Relaxed structures: CaCu3Zn2

Biaxial strain was applied to CaCu3Zn2 in the (010) plane. Positive strain is tensile. Indices refer to the conventional cell of the ordered crystal (Cmmm). On the hexagonal axes of the simpler crystal in which Cu and Zn aren't told apart, (010) is of the type {10-10}. The atoms and the rest of the lattice relaxed, so that the only stress is the imposed one.

CaCu3Zn2 (Cmmm), -1% biaxial strain in the (010) plane, relaxed in PBE (Quantum ESPRESSO) (doubtful):
{"group": "Cmmm", "cell": {"a": 5.204, "b": 9.011, "c": 4.09}, "sites": [["Ca", "2a", 0, 0, 0], ["Cu", "2c", 0, 0.5, 0.5], ["Cu", "4i", 0, 0.3364, 0], ["Zn", "4f", 0.25, 0.25, 0.5]]}

CaCu3Zn2 (Cmmm), -2% biaxial strain in the (010) plane, relaxed in PBE (Quantum ESPRESSO) (doubtful):
{"group": "Cmmm", "cell": {"a": 5.151, "b": 9.099, "c": 4.048}, "sites": [["Ca", "2a", 0, 0, 0], ["Cu", "2c", 0, 0.5, 0.5], ["Cu", "4i", 0, 0.3357, 0], ["Zn", "4f", 0.25, 0.25, 0.5]]}

CaCu3Zn2 (Cmmm), -3% biaxial strain in the (010) plane, relaxed in PBE (Quantum ESPRESSO) (doubtful):
{"group": "Cmmm", "cell": {"a": 5.098, "b": 9.196, "c": 4.007}, "sites": [["Ca", "2a", 0, 0, 0], ["Cu", "2c", 0, 0.5, 0.5], ["Cu", "4i", 0, 0.3352, 0], ["Zn", "4f", 0.25, 0.25, 0.5]]}

CaCu3Zn2 (Cmmm), -3% biaxial strain in the (010) plane, other dimensions held, relaxed in PBE (Quantum ESPRESSO) (doubtful):
{"group": "Cmmm", "cell": {"a": 5.098, "b": 8.916, "c": 4.007}, "sites": [["Ca", "2a", 0, 0, 0], ["Cu", "2c", 0, 0.5, 0.5], ["Cu", "4i", 0, 0.3356, 0], ["Zn", "4f", 0.25, 0.25, 0.5]]}
